Crystal record: SbI3Cl7F (P1)

SbI3Cl7F was built from SbI3Cl8 (P-1) by replacing 12.5% of the Cl by F in an ordered pattern.

How was it computed?
We optimised the atoms and lattice with plane-wave PBE+D3(BJ) in GPAW. For comparison we relaxed it with the machine-learned potential SevenNet-0+D3(BJ).

Computing times, on virtual CPUs of a shared server
Method | k-points | One run
PBE+D3(BJ) (GPAW) | 4×4×3 | 2.8 min on 6 CPUs
r2SCAN+rVV10 (VASP) | 4×4×3 | not given
SevenNet-0+D3(BJ) | n/a | under 1 s on 1 CPU
One run is the wall time to compute the 12-atom cell from scratch, at fixed geometry with those k-points, plus any analysis of its bands, orbitals and charges, which differs between methods.

Spin-orbit coupling is left out of the properties listed below, though the crystal holds I. The formation energy's elemental references include the I2 molecule.

Where are the atoms?
The crystal is triclinic (P1). Its primitive cell in POSCAR format:
SbI3Cl7F
1.0
7.0139 0.0098 -0.0206
-1.1023 7.0593 0.1235
-0.7981 -0.1311 7.5915
F Cl Sb I
1 7 1 3
Direct
0.7669 0.332 0.5561
0.2806 0.7077 0.436
0.4881 0.7528 0.088
0.5041 0.2436 0.911
0.8225 0.7728 0.5117
0.1652 0.2179 0.4881
0.8818 0.4601 0.1999
0.099 0.5235 0.8049
0.9967 0.4972 0.5009
0.9979 0.9955 0.0011
0.6534 0.7638 0.8285
0.3438 0.2332 0.1738

What does the calculation predict?
Band gap (eV): PBE+D3(BJ) gives 1.17
Formation energy (eV/atom): PBE+D3(BJ) gives −0.782, SevenNet-0+D3(BJ) gives −0.829
Volume per atom (Å³): PBE+D3(BJ) gives 31.33, SevenNet-0+D3(BJ) gives 31.73
Bulk modulus (GPa): SevenNet-0+D3(BJ) gives 9

In PBE+D3(BJ) the gap is nearly direct; the valence edge is mainly I p; the conduction edge is mainly Cl p and Sb s. r2SCAN+rVV10 in the program VASP disagrees on the band gap, giving 1.48 eV. Local-orbital LDA in the program SIESTA has no result, as it relaxes the crystal to another structure.

What is known of its stability?
At 0 K, SevenNet-0+D3(BJ) finds no imaginary vibration in a supercell of 24 atoms. Its PBE+D3(BJ) energy of mixing from SbI3Cl8 and SbI3F8 in the P-1 structure is −9 meV/atom.